Ca4Ag4Bi3Sb (I4mm)

This crystal was modelled from MgAgBi (P4/nmm) by replacing 25% of the Bi by Sb in an ordered pattern, then replacing Mg by Ca.

Structure relaxed by PBEsol in a DFT program. Relaxed separately: the hybrid HSE06 and the machine-learned potential PET-OMAD-S.

Computing times, on virtual CPUs of a shared AMD EPYC server
Method | k-points | One run
PBEsol | 6×6×6 | 92 s on 1 CPU
r2SCAN | 6×6×6 | 87 s on 1 CPU
HISS | 6×6×6 | 69 s on 16 CPUs
HSE06 | 6×6×6 | 71 s on 16 CPUs
PET-OMAD-S | n/a | under 1 s on 1 CPU
One run is the wall time to compute the 12-atom cell from scratch, at fixed geometry with those k-points, plus any analysis of its bands, orbitals and charges, which differs between methods.

HSE06 tends to make a metal's bands too wide and its moments too large, so a GGA is often nearer to measurement. The density of states is a broadened average over interpolated bands, and can be 20% or more from the value at the Fermi level itself.

{"space_group": "I4mm (No. 107)", "abc_angstrom": [6.474, 6.474, 14.658], "angles": [90, 90, 90], "sites": [["Ca", "2a", 0, 0, 0.8997], ["Ca", "2a", 0, 0, 0.4076], ["Ca", "4b", 0, 0.5, 0.0976], ["Ag", "8c", 0.2379, 0.2379, 0.2486], ["Sb", "2a", 0, 0, 0.1197], ["Bi", "2a", 0, 0, 0.6287], ["Bi", "4b", 0, 0.5, 0.3773]]}

Formation energy (eV/atom): PBEsol gives −0.602, HSE06 gives −0.674, PET-OMAD-S gives −0.595
Volume per atom (Å³): PBEsol gives 25.60, HSE06 gives 26.78, PET-OMAD-S gives 25.61
Bulk modulus (GPa): PBEsol gives 49, PET-OMAD-S gives 45
Density of states within 0.4 eV of E_F (states/eV per atom): PBEsol gives 0.13, HSE06 gives 0.05
Shear modulus (GPa): PBEsol gives 21, PET-OMAD-S gives 21
Debye temperature from elasticity (K): PBEsol gives 193, PET-OMAD-S gives 191

It has no band gap in PBEsol. It has none in HSE06 either.

At 0 K, PBEsol finds no imaginary vibration at the zone centre.